Relaxed structures: KLuW2O8

In KLuW2O8, one Lu atom in 4 was replaced by Zr or Hf. All runs used one cell of 48 atoms, in which the atoms and the lattice relaxed.

KLuW2O8 (C2/c), relaxed in r2SCAN:
{"group": "C2/c", "cell": {"a": 10.63, "b": 10.243, "c": 7.489, "beta": 130.84}, "sites": [["K", "4e", 0, 0.201, 0.75], ["Lu", "4e", 0, 0.227, 0.25], ["O", "8f", 0.0218, 0.3903, 0.467], ["O", "8f", 0.126, 0.085, 0.1894], ["O", "8f", 0.1919, 0.4239, 0.9447], ["O", "8f", 0.2201, 0.1573, 0.6208], ["W", "8f", 0.1978, 0.4994, 0.7352]]}

KLuW2O8 (C2/c), relaxed in PBEsol:
{"group": "C2/c", "cell": {"a": 10.631, "b": 10.246, "c": 7.442, "beta": 130.91}, "sites": [["K", "4e", 0, 0.2035, 0.75], ["Lu", "4e", 0, 0.2273, 0.25], ["O", "8f", 0.0206, 0.3898, 0.4668], ["O", "8f", 0.1264, 0.0875, 0.1885], ["O", "8f", 0.1923, 0.4259, 0.9477], ["O", "8f", 0.2179, 0.1576, 0.6189], ["W", "8f", 0.1982, 0.4998, 0.2341]]}

Zr substituting for Lu in KLuW2O8 (C2/c), 1 in 4, relaxed in r2SCAN:
{"group": "C2", "cell": {"a": 11.197, "b": 10.256, "c": 10.622, "beta": 95.23}, "sites": [["K", "2a", 0, 0.3323, 0], ["K", "2b", 0, 0.8325, 0.5], ["K", "4c", 0.2487, 0.9173, 0.2501], ["Lu", "2a", 0, 0.8967, 0], ["Lu", "4c", 0.2489, 0.8537, 0.7535], ["O", "4c", 0.0296, 0.5289, 0.6519], ["O", "4c", 0.0332, 0.0376, 0.1572], ["O", "4c", 0.062, 0.7832, 0.7804], ["O", "4c", 0.064, 0.2852, 0.2871], ["O", "4c", 0.0996, 0.0532, 0.4043], ["O", "4c", 0.102, 0.5533, 0.9018], ["O", "4c", 0.1078, 0.2409, 0.5809], ["O", "4c", 0.1078, 0.7324, 0.0877], ["O", "4c", 0.1394, 0.5141, 0.1629], ["O", "4c", 0.1419, 0.0182, 0.6599], ["O", "4c", 0.1503, 0.6946, 0.3471], ["O", "4c", 0.1509, 0.1964, 0.8431], ["O", "4c", 0.1812, 0.4673, 0.4728], ["O", "4c", 0.1861, 0.9646, 0.9636], ["O", "4c", 0.2156, 0.2142, 0.0921], ["O", "4c", 0.2171, 0.7157, 0.5946], ["W", "4c", 0.0106, 0.6255, 0.2124], ["W", "4c", 0.0108, 0.1279, 0.7108], ["W", "4c", 0.2396, 0.6226, 0.0394], ["W", "4c", 0.24, 0.1234, 0.5364], ["Zr", "2b", 0, 0.3985, 0.5]]}

Zr substituting for Lu in KLuW2O8 (C2/c), 1 in 4, relaxed in PBEsol:
{"group": "C2", "cell": {"a": 11.131, "b": 10.258, "c": 10.617, "beta": 95.41}, "sites": [["K", "2a", 0, 0.3345, 0], ["K", "2b", 0, 0.8346, 0.5], ["K", "4c", 0.2487, 0.9149, 0.2506], ["Lu", "2a", 0, 0.8964, 0], ["Lu", "4c", 0.2488, 0.8542, 0.7538], ["O", "4c", 0.0294, 0.5271, 0.6524], ["O", "4c", 0.0336, 0.0355, 0.1578], ["O", "4c", 0.0627, 0.7837, 0.7798], ["O", "4c", 0.065, 0.2858, 0.2868], ["O", "4c", 0.1007, 0.0547, 0.4046], ["O", "4c", 0.1031, 0.5547, 0.902], ["O", "4c", 0.1075, 0.241, 0.5817], ["O", "4c", 0.1077, 0.7326, 0.0885], ["O", "4c", 0.1393, 0.5137, 0.1616], ["O", "4c", 0.1422, 0.0178, 0.6593], ["O", "4c", 0.1494, 0.6925, 0.3466], ["O", "4c", 0.1499, 0.195, 0.8427], ["O", "4c", 0.18, 0.4672, 0.4747], ["O", "4c", 0.1852, 0.964, 0.964], ["O", "4c", 0.2151, 0.2162, 0.0915], ["O", "4c", 0.2169, 0.7186, 0.5939], ["W", "4c", 0.0117, 0.6264, 0.2139], ["W", "4c", 0.0121, 0.1292, 0.7123], ["W", "4c", 0.2385, 0.6214, 0.0378], ["W", "4c", 0.2387, 0.1222, 0.5346], ["Zr", "2b", 0, 0.3978, 0.5]]}

Hf substituting for Lu in KLuW2O8 (C2/c), 1 in 4, relaxed in r2SCAN:
{"group": "C2", "cell": {"a": 11.18, "b": 10.245, "c": 10.627, "beta": 95.3}, "sites": [["Hf", "2b", 0, 0.3985, 0.5], ["K", "2a", 0, 0.3325, 0], ["K", "2b", 0, 0.8328, 0.5], ["K", "4c", 0.2485, 0.9169, 0.2505], ["Lu", "2a", 0, 0.8969, 0], ["Lu", "4c", 0.2486, 0.8537, 0.7536], ["O", "4c", 0.0294, 0.5275, 0.6516], ["O", "4c", 0.0332, 0.0373, 0.1576], ["O", "4c", 0.0617, 0.7831, 0.7795], ["O", "4c", 0.0644, 0.2855, 0.2873], ["O", "4c", 0.1002, 0.0533, 0.4043], ["O", "4c", 0.102, 0.5532, 0.9014], ["O", "4c", 0.1071, 0.2419, 0.5803], ["O", "4c", 0.1076, 0.7322, 0.0879], ["O", "4c", 0.1395, 0.5138, 0.1627], ["O", "4c", 0.142, 0.0184, 0.6595], ["O", "4c", 0.1503, 0.6941, 0.347], ["O", "4c", 0.1507, 0.1964, 0.843], ["O", "4c", 0.1797, 0.4675, 0.4736], ["O", "4c", 0.186, 0.9646, 0.9638], ["O", "4c", 0.2157, 0.2147, 0.0918], ["O", "4c", 0.2168, 0.7165, 0.5943], ["W", "4c", 0.0108, 0.625, 0.2132], ["W", "4c", 0.011, 0.1284, 0.7109], ["W", "4c", 0.2393, 0.6226, 0.0392], ["W", "4c", 0.2397, 0.123, 0.5358]]}

Hf substituting for Lu in KLuW2O8 (C2/c), 1 in 4, relaxed in PBEsol:
{"group": "C2", "cell": {"a": 11.118, "b": 10.249, "c": 10.627, "beta": 95.49}, "sites": [["Hf", "2b", 0, 0.3981, 0.5], ["K", "2a", 0, 0.3346, 0], ["K", "2b", 0, 0.8349, 0.5], ["K", "4c", 0.2487, 0.9146, 0.2508], ["Lu", "2a", 0, 0.8966, 0], ["Lu", "4c", 0.2485, 0.8541, 0.754], ["O", "4c", 0.0293, 0.5258, 0.6524], ["O", "4c", 0.0338, 0.0353, 0.1581], ["O", "4c", 0.0625, 0.7836, 0.7791], ["O", "4c", 0.0654, 0.2861, 0.2868], ["O", "4c", 0.1009, 0.0548, 0.4045], ["O", "4c", 0.103, 0.5547, 0.9016], ["O", "4c", 0.1068, 0.2419, 0.5813], ["O", "4c", 0.1075, 0.7324, 0.0887], ["O", "4c", 0.1393, 0.5134, 0.1614], ["O", "4c", 0.1423, 0.0181, 0.659], ["O", "4c", 0.1496, 0.692, 0.3466], ["O", "4c", 0.1499, 0.1948, 0.8428], ["O", "4c", 0.1787, 0.4677, 0.4755], ["O", "4c", 0.1852, 0.9638, 0.9639], ["O", "4c", 0.2151, 0.2163, 0.0913], ["O", "4c", 0.2168, 0.7196, 0.5932], ["W", "4c", 0.0122, 0.6262, 0.2147], ["W", "4c", 0.0126, 0.1297, 0.7128], ["W", "4c", 0.2379, 0.6212, 0.0374], ["W", "4c", 0.2381, 0.1219, 0.5339]]}
